Relaxed structures from a DFT study of Mo on Be's site in BeO (P63mc)

They can include metastable forms and reference structures, such as a clean host or a free molecule. Learned potentials proposed many of the starting structures, and made any amorphous part.

A periodic cell (Be111MoO112, charge +4), relaxed in r2SCAN:
224
Lattice="-1.3454 11.6517 -4.3705 -9.4179 6.991 4.3705 9.4179 -2.3303 8.741" pbc="T T T"
O -1.347 8.547 -2.717
O -2.703 10.861 -2.711
O 0.007 10.86 -2.71
O -4.057 13.205 -2.71
Be -1.348 10.068 -2.14
Be -2.866 12.329 -2.096
O -0.003 3.305 -0.512
O -1.365 5.478 -0.529
O -2.697 7.785 -0.531
O 0 7.779 -0.529
O -4.04 10.101 -0.528
O -1.348 10.101 -0.525
O 1.344 10.1 -0.529
O -5.383 12.427 -0.529
O -2.698 12.426 -0.539
O -6.718 14.749 -0.534
Mo -0.001 1.558 -0.215
Be -2.72 6.261 0.009
Be -0.001 6.253 0.016
Be -1.346 8.546 0.016
Be 1.347 8.548 0.014
Be -4.034 8.55 0.007
Be -5.374 10.881 0.008
Be -2.691 10.858 0.028
Be -0.002 10.857 0.028
Be 2.684 10.875 0.01
Be -6.725 13.207 0.006
Be -4.053 13.213 0.026
Be -1.347 13.201 0.008
Be -8.05 15.489 0.006
Be -5.386 15.537 0.01
Be -1.514 4.044 0.071
Be -9.368 17.645 0.068
O -0.004 1.557 1.59
O -6.716 8.555 1.635
O -8.06 10.884 1.636
O -1.349 13.204 1.637
O -4.038 3.886 1.654
O -1.356 3.904 1.664
O 1.352 3.903 1.664
O -5.386 6.217 1.656
O -2.697 6.225 1.658
O -0.002 6.222 1.663
O 2.694 6.224 1.658
O -1.346 8.55 1.658
O 1.344 8.549 1.659
O -4.036 8.55 1.654
O 4.039 8.55 1.655
O -5.385 10.876 1.658
O -2.695 10.877 1.655
O -0.005 10.878 1.654
O 2.684 10.878 1.653
O -9.42 13.204 1.656
O -6.724 13.207 1.654
O -4.04 13.203 1.654
O -8.069 15.528 1.655
O -5.382 15.536 1.653
Be -2.72 3.124 2.228
Be 2.717 3.122 2.229
Be -4.038 5.444 2.194
Be 4.037 5.44 2.191
Be -1.358 5.5 2.216
Be 1.355 5.499 2.216
Be -5.348 7.761 2.179
Be -2.686 7.783 2.191
Be -0.001 7.787 2.196
Be 2.685 7.779 2.191
Be -6.707 10.113 2.169
Be -4.031 10.102 2.191
Be -1.348 10.102 2.194
Be 1.334 10.101 2.189
Be 3.997 10.091 2.177
Be -5.38 12.433 2.19
Be -2.693 12.426 2.19
Be -0.004 12.425 2.189
Be -8.065 12.467 2.18
Be -9.415 14.759 2.196
Be -6.719 14.758 2.192
Be -4.048 14.751 2.185
Be -8.032 17.05 2.214
Be 1.518 0.676 2.275
Be -0.002 3.306 2.274
O 1.348 0.774 3.831
O 4.035 0.777 3.842
O -2.691 3.107 3.845
O -0.002 3.112 3.832
O 2.687 3.104 3.846
O 5.378 3.107 3.84
O -6.706 5.403 3.838
O -4.031 5.435 3.84
O 4.024 5.425 3.838
O 5.357 7.735 3.837
O -5.344 7.767 3.838
O -2.679 7.769 3.84
O 2.683 7.766 3.842
O -4.036 10.1 3.842
O -1.351 10.1 3.839
O 1.327 10.099 3.837
O 3.994 10.098 3.837
O -5.383 12.433 3.843
O -2.692 12.43 3.836
O -0.006 12.429 3.835
O -8.056 12.468 3.841
O -6.721 14.775 3.841
O -4.039 14.758 3.834
O -1.343 5.441 3.854
O 1.339 5.44 3.854
O -7.912 7.673 3.859
O 0 7.765 3.852
O 6.56 10.003 3.855
O -6.741 10.094 3.85
Be -2.694 15.49 4.327
Be 2.703 1.559 4.396
Be 5.371 1.565 4.374
Be -1.363 3.89 4.39
Be 1.36 3.889 4.39
Be 4.038 3.88 4.38
Be -5.355 6.199 4.38
Be -2.694 6.222 4.372
Be -0.001 6.224 4.38
Be 2.693 6.217 4.372
Be 5.357 6.169 4.373
Be 6.673 8.323 4.438
Be 4.006 8.531 4.377
Be -6.514 8.611 4.439
Be -3.987 8.552 4.374
Be -1.341 8.554 4.367
Be 1.34 8.55 4.367
Be -5.33 10.906 4.383
Be -2.683 10.88 4.372
Be -0.014 10.876 4.37
Be 2.634 10.878 4.373
Be 5.161 10.943 4.438
Be -7.909 11.034 4.442
Be -4.031 13.203 4.37
Be -1.348 13.187 4.367
Be 1.333 13.198 4.369
Be -6.7 13.252 4.38
Be -5.382 15.543 4.369
O 6.712 -0.765 6.005
O 2.688 1.551 6.024
O 5.38 1.555 6.029
O -1.349 3.881 6.024
O 1.347 3.879 6.025
O 4.035 3.88 6.024
O 6.721 3.888 6.023
O -5.381 6.213 6.026
O -2.694 6.215 6.025
O 2.692 6.212 6.026
O 5.375 6.207 6.022
O -6.711 8.544 6.031
O -4.03 8.548 6.021
O 4.032 8.544 6.023
O -1.346 8.553 6.025
O 1.344 8.55 6.025
O -5.386 10.873 6.023
O -2.696 10.878 6.022
O -0.006 10.88 6.022
O 2.68 10.877 6.022
O -4.039 13.202 6.021
O -1.349 13.207 6.027
O 1.343 13.202 6.022
O -2.691 15.52 6.004
O -0.001 6.215 6.078
Be 6.702 0.793 6.537
Be -0.002 3.094 6.544
Be 8.061 3.146 6.55
Be -1.381 5.419 6.513
Be 1.378 5.417 6.513
Be -2.688 7.776 6.544
Be -0.003 7.813 6.509
Be 2.685 7.768 6.544
Be -1.351 10.115 6.549
Be -4.065 14.733 6.546
Be -1.348 14.73 6.535
Be 4.026 0.776 6.558
Be 2.7 3.096 6.556
Be 5.376 3.113 6.558
Be -4.036 5.428 6.556
Be 4.038 5.424 6.556
Be 6.72 5.436 6.563
Be 5.337 7.729 6.582
Be -5.327 7.752 6.582
Be -4.027 10.103 6.563
Be 1.331 10.111 6.551
Be 3.977 10.083 6.581
Be -2.696 12.422 6.554
Be -0.002 12.422 6.553
Be 2.681 12.426 6.561
O 4.03 0.777 8.211
O 6.734 0.774 8.221
O -0.003 3.097 8.193
O 2.689 3.104 8.205
O 5.378 3.113 8.215
O -4.04 5.443 8.205
O -1.352 5.437 8.228
O 1.348 5.435 8.23
O 4.038 5.439 8.207
O -2.699 7.775 8.197
O -0.001 7.775 8.231
O 2.696 7.774 8.198
O -1.35 10.103 8.205
O 1.345 10.103 8.205
O -2.696 12.427 8.211
O 0.001 12.426 8.213
O -1.347 14.771 8.219
Be -0.002 6.216 8.316
Be 1.343 3.835 8.698
Be 4.03 3.887 8.739
Be -2.733 6.24 8.7
Be 2.73 6.237 8.7
Be -1.386 8.573 8.699
Be 1.382 8.572 8.7
Be -2.7 10.873 8.741
Be -0.002 10.872 8.738
Be 5.325 1.585 8.753
Be -1.347 13.145 8.752
O 1.342 3.868 10.375
O -1.362 8.556 10.377
Be -1.421 5.396 10.629
Be 1.415 5.396 10.62
Be -0.003 7.853 10.624
O -0.002 6.216 10.704
Be 2.715 3.08 10.918

A periodic cell (Be111MoO112, charge +2, atomic moments summing to 1.9 μB), relaxed in r2SCAN:
224
Lattice="-1.3454 11.6517 -4.3705 -9.4179 6.991 4.3705 9.4179 -2.3303 8.741" pbc="T T T"
O -1.347 8.549 -2.724
O -2.698 10.871 -2.722
O 0.006 10.87 -2.722
O -4.043 13.202 -2.72
Be -1.346 10.087 -2.168
Be -2.743 12.398 -2.128
O 0 3.396 -0.598
O -1.37 5.496 -0.536
O -2.696 7.787 -0.537
O 0 7.787 -0.535
O -4.039 10.101 -0.532
O -1.347 10.105 -0.534
O 1.345 10.102 -0.534
O -5.38 12.425 -0.533
O -2.698 12.424 -0.521
O -6.713 14.744 -0.537
Mo 0.002 1.555 -0.243
Be -1.436 4.019 0.036
Be -2.712 6.255 0.005
Be 0 6.256 0.006
Be -4.034 8.552 0
Be -1.346 8.554 0.005
Be 1.349 8.554 0.005
Be -5.376 10.878 0.002
Be -2.692 10.868 0.016
Be 0 10.868 0.016
Be 2.686 10.877 0.001
Be -6.72 13.203 -0.001
Be -4.042 13.206 0.016
Be -1.346 13.203 0.016
Be -8.049 15.496 0.003
Be -5.375 15.53 0.003
Be -9.347 17.72 0.033
O -4.032 3.881 1.649
O -4.024 8.549 1.649
O -6.698 8.551 1.631
O -8.053 10.897 1.631
O 2.677 10.877 1.648
O -6.718 13.214 1.648
O -5.377 15.537 1.649
O 0 1.554 1.743
O -1.346 3.892 1.652
O 1.346 3.891 1.652
O -5.378 6.212 1.653
O -2.691 6.221 1.654
O 0 6.219 1.653
O 2.691 6.217 1.656
O -1.342 8.548 1.652
O 1.344 8.547 1.653
O 4.033 8.545 1.654
O -5.38 10.876 1.656
O -2.692 10.875 1.656
O -0.005 10.875 1.655
O -9.418 13.21 1.652
O -4.036 13.205 1.655
O -1.347 13.205 1.652
O -8.067 15.532 1.652
Be 1.397 0.746 2.243
Be -2.7 3.112 2.203
Be 2.7 3.11 2.204
Be 0 3.167 2.244
Be -4.028 5.437 2.188
Be 4.031 5.431 2.188
Be -1.346 5.465 2.203
Be 1.346 5.463 2.203
Be -5.339 7.763 2.176
Be -2.679 7.775 2.19
Be 0 7.777 2.192
Be 2.681 7.769 2.19
Be -6.711 10.108 2.169
Be -4.029 10.1 2.188
Be -1.347 10.099 2.192
Be 1.332 10.098 2.189
Be 3.993 10.094 2.176
Be -5.377 12.433 2.187
Be -2.691 12.427 2.19
Be -0.003 12.426 2.189
Be -8.057 12.468 2.176
Be -9.415 14.766 2.188
Be -6.717 14.765 2.187
Be -4.039 14.757 2.186
Be -8.052 17.074 2.199
O 1.352 0.772 3.85
O 4.037 0.778 3.838
O -2.684 3.103 3.839
O 2.685 3.101 3.839
O 5.378 3.106 3.836
O -6.688 5.387 3.833
O -4.02 5.429 3.837
O -1.341 5.436 3.844
O 1.341 5.434 3.844
O 4.022 5.419 3.838
O -7.823 7.624 3.772
O 5.343 7.717 3.833
O -5.319 7.761 3.834
O -2.672 7.767 3.84
O 0 7.764 3.843
O 2.676 7.759 3.841
O 6.477 9.954 3.772
O -6.749 10.086 3.841
O -4.037 10.098 3.84
O -1.351 10.097 3.841
O 1.325 10.096 3.839
O 3.974 10.091 3.834
O -5.383 12.428 3.838
O -2.692 12.427 3.838
O -0.003 12.428 3.838
O -8.048 12.487 3.835
O -6.719 14.776 3.837
O -4.039 14.757 3.835
O 0 3.113 3.853
Be -2.693 15.509 4.346
Be 2.696 1.553 4.386
Be 5.376 1.559 4.37
Be -1.35 3.888 4.387
Be 1.351 3.887 4.387
Be 4.032 3.875 4.375
Be -5.346 6.195 4.374
Be -2.681 6.215 4.375
Be 0 6.216 4.378
Be 2.685 6.208 4.375
Be 5.358 6.175 4.373
Be 6.656 8.398 4.404
Be -3.991 8.547 4.375
Be -1.337 8.546 4.374
Be 1.335 8.543 4.373
Be 4.002 8.525 4.373
Be -6.566 8.556 4.405
Be -5.357 10.888 4.377
Be -2.687 10.876 4.373
Be -0.012 10.874 4.372
Be 2.644 10.873 4.374
Be 5.22 10.887 4.405
Be -7.982 11.01 4.407
Be -6.704 13.245 4.377
Be -4.033 13.201 4.368
Be -1.346 13.195 4.368
Be 1.34 13.199 4.367
Be -5.38 15.543 4.368
O 6.698 -0.769 6.001
O 2.689 1.553 6.026
O 5.379 1.555 6.026
O -1.346 3.887 6.032
O 1.346 3.886 6.032
O 4.033 3.88 6.023
O 6.718 3.894 6.017
O -5.377 6.213 6.02
O -2.686 6.213 6.028
O 0 6.213 6.038
O 2.686 6.21 6.029
O 5.374 6.211 6.021
O -6.721 8.54 6.021
O -4.03 8.544 6.024
O -1.341 8.544 6.03
O 1.341 8.542 6.029
O 4.033 8.542 6.02
O -5.388 10.868 6.02
O -2.694 10.873 6.023
O -0.004 10.874 6.023
O 2.685 10.87 6.023
O -4.043 13.192 6.019
O -1.347 13.202 6.026
O 1.35 13.192 6.018
O -2.7 15.507 6.001
Be 6.71 0.787 6.539
Be 8.056 3.147 6.546
Be -0.001 7.772 6.55
Be -4.064 14.725 6.545
Be -1.346 14.739 6.537
Be 4.028 0.777 6.556
Be 0 3.102 6.553
Be 2.693 3.103 6.557
Be 5.376 3.112 6.554
Be -4.031 5.433 6.554
Be -1.348 5.436 6.552
Be 1.347 5.435 6.552
Be 4.034 5.43 6.555
Be 6.72 5.443 6.556
Be -5.357 7.758 6.57
Be -2.686 7.769 6.552
Be 2.686 7.765 6.551
Be 5.36 7.752 6.569
Be -4.032 10.097 6.558
Be -1.347 10.102 6.551
Be 1.337 10.099 6.554
Be 4.012 10.086 6.569
Be -2.694 12.42 6.553
Be 0.001 12.42 6.552
Be 2.692 12.418 6.556
O 4.035 0.776 8.208
O 6.746 0.766 8.211
O 0 3.1 8.202
O 2.693 3.104 8.205
O 5.381 3.109 8.209
O -4.038 5.441 8.203
O -1.339 5.441 8.236
O 1.339 5.44 8.237
O 4.038 5.436 8.205
O -2.695 7.772 8.202
O 0 7.76 8.237
O 2.696 7.77 8.201
O -1.347 10.102 8.204
O 1.345 10.101 8.204
O -2.693 12.428 8.207
O 0.001 12.427 8.208
O -1.345 14.781 8.21
Be 5.356 1.568 8.746
Be 1.347 3.856 8.717
Be 4.035 3.884 8.738
Be -2.713 6.228 8.717
Be 0 6.214 8.662
Be 2.714 6.224 8.717
Be -1.366 8.561 8.717
Be 1.366 8.559 8.717
Be -2.697 10.874 8.736
Be -0.001 10.873 8.736
Be -1.346 13.175 8.744
O 1.354 3.855 10.372
O -1.366 8.567 10.372
O 0 6.214 10.596
Be -1.462 5.37 10.807
Be 1.461 5.37 10.808
Be 0 7.902 10.808
Be 2.717 3.073 10.916

A periodic cell (Be111MoO112), relaxed in r2SCAN:
224
Lattice="-1.3454 11.6517 -4.3705 -9.4179 6.991 4.3705 9.4179 -2.3303 8.741" pbc="T T T"
O -1.348 8.547 -2.723
O -2.703 10.863 -2.719
O 0.009 10.863 -2.719
O -4.051 13.202 -2.72
Be -1.347 10.102 -2.186
Be -2.691 12.428 -2.168
O -0.001 3.512 -0.62
O -1.386 5.525 -0.536
O -2.703 7.794 -0.537
O 0 7.794 -0.536
O -4.045 10.101 -0.534
O -1.348 10.106 -0.535
O 1.35 10.102 -0.534
O -5.384 12.42 -0.534
O -2.707 12.418 -0.511
O -6.709 14.736 -0.538
Mo 0.004 1.559 -0.347
Be -1.384 4.005 0.019
Be -2.713 6.256 0.003
Be 0 6.252 -0.004
Be -4.042 8.556 -0.002
Be -1.349 8.559 -0.002
Be 1.351 8.556 0
Be -5.384 10.874 0.003
Be -2.696 10.875 0.005
Be 0.001 10.876 0.004
Be -6.72 13.196 -0.002
Be -4.037 13.201 0.005
Be -8.048 15.495 0.003
Be -5.37 15.525 -0.003
Be -9.334 17.772 0.017
O -4.034 3.881 1.648
O 0.001 6.221 1.649
O -4.024 8.548 1.647
O -1.342 8.548 1.65
O -6.694 8.553 1.621
O -8.048 10.899 1.621
O 2.676 10.877 1.647
O -6.718 13.214 1.647
O -1.346 13.204 1.649
O -5.376 15.538 1.647
O -1.348 3.899 1.653
O 1.35 3.898 1.653
O -5.377 6.211 1.651
O -2.694 6.225 1.655
O 2.696 6.221 1.656
O 1.345 8.547 1.652
O 4.035 8.547 1.652
O -5.379 10.877 1.656
O -2.692 10.874 1.655
O -0.007 10.873 1.654
O -9.419 13.21 1.652
O -4.036 13.206 1.655
O -8.066 15.528 1.654
O -0.002 1.552 1.815
Be 1.344 0.777 2.202
Be -2.687 3.105 2.185
Be 0.001 3.104 2.203
Be 2.687 3.101 2.185
Be -4.03 5.435 2.185
Be -1.345 5.449 2.192
Be 1.346 5.447 2.193
Be 4.031 5.428 2.185
Be -5.354 7.767 2.182
Be -2.682 7.774 2.187
Be 0.001 7.772 2.184
Be 2.688 7.769 2.188
Be -6.73 10.096 2.178
Be -4.034 10.1 2.185
Be -1.349 10.099 2.187
Be 1.334 10.1 2.185
Be 4.01 10.1 2.183
Be -5.379 12.43 2.185
Be -2.689 12.43 2.183
Be -0.004 12.428 2.182
Be -8.059 12.453 2.183
Be -9.417 14.766 2.185
Be -6.717 14.764 2.186
Be -4.036 14.758 2.183
Be -8.063 17.084 2.191
O -7.722 7.565 3.748
O 4.043 0.776 3.837
O -2.683 3.101 3.835
O 2.684 3.098 3.836
O 5.379 3.104 3.835
O -6.673 5.358 3.834
O -4.014 5.424 3.834
O -1.341 5.44 3.838
O 1.342 5.438 3.84
O 4.02 5.41 3.835
O 5.328 7.689 3.834
O -5.287 7.76 3.835
O -2.662 7.769 3.837
O 0.001 7.765 3.835
O 2.67 7.757 3.837
O 6.381 9.897 3.75
O -6.743 10.089 3.84
O -4.032 10.1 3.837
O -1.352 10.099 3.838
O 1.316 10.097 3.836
O 3.942 10.092 3.834
O -5.379 12.429 3.837
O -2.689 12.43 3.835
O -0.003 12.429 3.835
O -8.031 12.515 3.836
O -6.712 14.783 3.837
O -4.039 14.756 3.83
O 1.36 0.767 3.859
O 0 3.123 3.861
Be 4.036 -0.774 4.369
Be 2.692 1.547 4.376
Be -0.001 1.552 4.362
Be 5.383 1.553 4.372
Be -1.343 3.886 4.376
Be 1.344 3.884 4.377
Be 4.027 3.868 4.37
Be -5.35 6.195 4.365
Be -2.679 6.214 4.37
Be 0 6.214 4.373
Be 2.684 6.205 4.371
Be 5.357 6.173 4.372
Be -6.605 8.517 4.389
Be -3.991 8.546 4.374
Be -1.333 8.546 4.372
Be 1.335 8.543 4.371
Be 4.006 8.527 4.364
Be 6.643 8.451 4.388
Be 5.261 10.849 4.388
Be -5.376 10.876 4.37
Be -2.692 10.879 4.371
Be -0.014 10.877 4.37
Be 2.644 10.875 4.373
Be -8.034 10.994 4.389
Be -6.702 13.245 4.375
Be -4.033 13.202 4.367
Be -1.346 13.205 4.37
Be 1.343 13.203 4.367
Be -5.374 15.547 4.369
Be -2.691 15.523 4.355
O 6.695 -0.766 5.993
O 2.69 1.552 6.025
O 5.379 1.556 6.026
O -1.347 3.888 6.026
O 1.347 3.886 6.027
O 4.032 3.878 6.021
O 6.717 3.895 6.015
O -5.375 6.212 6.017
O -2.685 6.215 6.021
O 0.001 6.214 6.024
O 2.688 6.209 6.022
O 5.373 6.208 6.022
O -6.712 8.538 6.023
O -4.025 8.546 6.024
O -1.339 8.544 6.024
O 1.342 8.543 6.022
O 4.03 8.541 6.015
O -5.386 10.868 6.018
O -2.693 10.873 6.021
O -0.005 10.873 6.021
O 2.683 10.869 6.022
O -4.043 13.191 6.016
O -1.346 13.2 6.024
O 1.351 13.191 6.015
O -2.7 15.503 5.992
Be 6.73 0.776 6.549
Be -0.001 3.104 6.548
Be 2.688 7.765 6.549
Be -1.346 14.76 6.547
Be 4.033 0.777 6.554
Be 2.69 3.104 6.554
Be 5.379 3.109 6.554
Be 8.059 3.133 6.552
Be -4.031 5.438 6.551
Be -1.343 5.438 6.559
Be 1.343 5.437 6.559
Be 4.033 5.431 6.554
Be 6.72 5.444 6.554
Be -5.369 7.763 6.561
Be -2.685 7.769 6.553
Be 0.001 7.765 6.56
Be 5.37 7.762 6.56
Be -4.036 10.096 6.556
Be -1.347 10.099 6.553
Be 1.339 10.098 6.554
Be 4.027 10.09 6.561
Be -2.693 12.425 6.553
Be 0 12.424 6.553
Be 2.694 12.418 6.553
Be -4.051 14.735 6.552
O 4.033 0.778 8.206
O 6.744 0.768 8.21
O 0 3.101 8.194
O 2.693 3.103 8.2
O 5.378 3.111 8.208
O -4.036 5.442 8.198
O -1.343 5.439 8.214
O 1.344 5.437 8.214
O 4.038 5.433 8.2
O -2.693 7.771 8.196
O 0 7.766 8.214
O 2.694 7.769 8.194
O -1.346 10.101 8.2
O 1.343 10.101 8.201
O -2.693 12.423 8.205
O 0 12.424 8.206
O -1.346 14.776 8.209
Be 5.377 1.557 8.741
Be 1.345 3.871 8.726
Be 4.031 3.882 8.739
Be -2.699 6.222 8.727
Be 2.7 6.218 8.726
Be -1.354 8.551 8.727
Be 1.355 8.55 8.726
Be -2.693 10.873 8.737
Be -0.002 10.873 8.739
Be -1.347 13.198 8.74
Be 0.001 6.214 8.753
O 1.354 3.85 10.363
O 0 6.215 10.429
O -1.369 8.57 10.364
Be 2.705 3.082 10.922
Be -1.436 5.385 10.888
Be 1.437 5.384 10.886
Be 0.001 7.874 10.889

A periodic cell (Be111MoO112, charge -2, atomic moments summing to 1.6 μB), relaxed in r2SCAN:
224
Lattice="-1.3454 11.6517 -4.3705 -9.4179 6.991 4.3705 9.4179 -2.3303 8.741" pbc="T T T"
O -1.35 8.53 -2.72
O 0.009 10.849 -2.709
O -2.705 10.851 -2.71
O -4.069 13.21 -2.709
Be -1.349 10.1 -2.198
Be -2.682 12.433 -2.214
O -0.011 3.642 -0.617
O -1.418 5.552 -0.532
O -2.712 7.802 -0.537
O -0.002 7.792 -0.534
O -4.05 10.101 -0.537
O -1.351 10.104 -0.536
O 1.348 10.099 -0.535
O -5.388 12.419 -0.535
O -2.71 12.419 -0.52
O -6.709 14.725 -0.537
Be -1.376 3.958 0.007
Be -0.003 6.227 -0.014
Be -2.725 6.259 0.003
Be -4.048 8.559 -0.003
Be -1.351 8.557 -0.007
Be 1.349 8.553 -0.005
Be -5.389 10.873 0
Be -2.699 10.879 -0.009
Be -0.002 10.879 -0.01
Be -6.723 13.191 0
Be -4.038 13.199 -0.007
Be -8.055 15.488 0.003
Be -5.376 15.527 -0.006
Be -9.392 17.827 0.003
O -4.05 3.888 1.649
O -0.001 6.219 1.648
O -1.343 8.548 1.647
O 1.345 8.546 1.649
O -6.688 8.559 1.612
O -4.022 8.556 1.643
O -8.045 10.9 1.618
O -5.373 10.882 1.646
O -2.69 10.876 1.649
O -0.009 10.874 1.647
O 2.667 10.881 1.64
O -6.715 13.212 1.645
O -4.036 13.209 1.649
O -1.349 13.207 1.642
O -5.378 15.538 1.645
O -1.365 3.904 1.661
O 1.357 3.901 1.661
O -5.386 6.215 1.655
O -2.705 6.229 1.658
O 2.702 6.224 1.659
O 4.034 8.548 1.654
O -9.422 13.201 1.656
O -8.069 15.515 1.658
O -0.003 1.551 1.8
Be 1.33 0.78 2.156
Be -2.694 3.106 2.178
Be -0.004 3.091 2.158
Be 2.685 3.102 2.177
Be -4.042 5.439 2.188
Be -1.351 5.443 2.182
Be 1.347 5.44 2.182
Be 4.036 5.43 2.184
Be -5.369 7.777 2.198
Be -2.688 7.776 2.186
Be 0.001 7.767 2.178
Be 2.693 7.771 2.189
Be -6.745 10.088 2.186
Be -4.037 10.104 2.182
Be -1.35 10.101 2.179
Be 1.333 10.101 2.181
Be 4.017 10.108 2.197
Be -8.062 12.434 2.199
Be -5.38 12.428 2.183
Be -2.69 12.432 2.174
Be -0.009 12.431 2.174
Be -9.421 14.754 2.188
Be -6.72 14.759 2.188
Be -4.037 14.76 2.181
Be -8.072 17.082 2.179
O -7.567 7.504 3.748
O 4.041 0.775 3.836
O -2.688 3.103 3.836
O -0.003 3.122 3.85
O 2.683 3.097 3.836
O 5.375 3.098 3.834
O -6.669 5.32 3.836
O -4.016 5.425 3.834
O -1.341 5.441 3.837
O 1.341 5.438 3.837
O 4.016 5.401 3.834
O 5.32 7.655 3.833
O -5.234 7.773 3.836
O -2.647 7.771 3.835
O 0.004 7.766 3.832
O 2.669 7.756 3.834
O 6.218 9.846 3.75
O -6.688 10.122 3.829
O -4.015 10.111 3.835
O -1.352 10.1 3.833
O 1.297 10.098 3.832
O 3.884 10.104 3.835
O -5.364 12.443 3.834
O -2.688 12.434 3.829
O -0.011 12.431 3.829
O -8.008 12.538 3.839
O -6.706 14.791 3.838
O -4.038 14.762 3.826
O 1.358 0.767 3.85
Mo -9.411 8.493 3.915
Be -0.004 1.551 4.339
Be 4.035 -0.775 4.365
Be 2.685 1.545 4.364
Be 5.382 1.548 4.371
Be -1.343 3.883 4.364
Be 1.338 3.88 4.364
Be 4.023 3.866 4.367
Be -5.374 6.208 4.354
Be -2.683 6.214 4.364
Be 0.001 6.213 4.367
Be 2.686 6.206 4.364
Be 5.361 6.17 4.37
Be -6.635 8.538 4.38
Be -1.329 8.546 4.368
Be 1.34 8.545 4.365
Be 4.028 8.54 4.353
Be 6.699 8.514 4.371
Be -3.978 8.553 4.374
Be -8.056 10.935 4.375
Be -5.368 10.885 4.364
Be -2.688 10.883 4.367
Be -0.021 10.88 4.367
Be 2.627 10.882 4.372
Be 5.277 10.87 4.38
Be -6.699 13.245 4.374
Be -4.03 13.211 4.367
Be -1.349 13.212 4.369
Be 1.331 13.211 4.367
Be -5.371 15.552 4.374
O 6.682 -0.761 5.984
O 2.682 1.555 6.019
O 5.365 1.558 6.017
O -1.35 3.888 6.017
O 1.343 3.885 6.017
O 4.024 3.879 6.018
O 6.708 3.888 6.014
O -5.378 6.212 6.017
O -2.689 6.217 6.014
O 0 6.215 6.016
O 2.688 6.212 6.014
O 5.369 6.198 6.023
O -6.701 8.547 6.033
O -4.017 8.55 6.027
O -1.339 8.545 6.017
O 1.342 8.544 6.014
O 4.03 8.543 6.012
O -5.376 10.873 6.019
O -2.69 10.87 6.017
O -0.009 10.869 6.017
O 2.668 10.874 6.025
O -4.039 13.188 6.011
O -1.349 13.191 6.012
O 1.34 13.187 6.012
O -2.704 15.494 5.985
Be -0.004 3.106 6.544
Be -4.037 5.44 6.548
Be 2.691 7.768 6.547
Be 5.375 7.763 6.548
Be 4.028 0.779 6.552
Be 6.738 0.767 6.555
Be 2.684 3.105 6.552
Be 5.372 3.105 6.555
Be 8.056 3.113 6.57
Be -1.347 5.438 6.554
Be 1.344 5.436 6.554
Be 4.03 5.432 6.555
Be 6.718 5.438 6.554
Be -5.375 7.766 6.552
Be -2.685 7.768 6.555
Be 0.002 7.767 6.556
Be -4.036 10.097 6.555
Be -1.348 10.096 6.555
Be 1.336 10.096 6.557
Be 4.025 10.095 6.553
Be -2.69 12.426 6.552
Be -0.007 12.425 6.555
Be 2.685 12.422 6.555
Be -4.038 14.744 6.569
Be -1.348 14.78 6.559
O 4.008 0.787 8.203
O 6.686 0.801 8.2
O -0.004 3.105 8.188
O 2.685 3.107 8.197
O 5.357 3.123 8.207
O -4.037 5.444 8.195
O -1.352 5.436 8.189
O 1.346 5.435 8.189
O 4.031 5.437 8.199
O -2.692 7.77 8.193
O -0.002 7.772 8.19
O 2.689 7.768 8.188
O -1.35 10.093 8.199
O 1.342 10.093 8.2
O -2.699 12.396 8.202
O 0.002 12.394 8.207
O -1.348 14.686 8.194
Be 5.361 1.565 8.735
Be -1.345 3.884 8.737
Be 1.339 3.882 8.736
Be 4.02 3.89 8.746
Be -2.692 6.219 8.738
Be 2.688 6.217 8.737
Be -1.349 8.541 8.741
Be 1.346 8.54 8.74
Be -2.697 10.862 8.74
Be -0.003 10.857 8.747
Be -1.348 13.176 8.736
Be -0.002 6.214 8.754
O -0.004 6.219 10.334
O 1.353 3.842 10.354
O -1.379 8.57 10.36
Be 2.687 3.091 10.941
Be -1.406 5.4 10.962
Be 1.403 5.399 10.961
Be -0.002 7.825 10.963
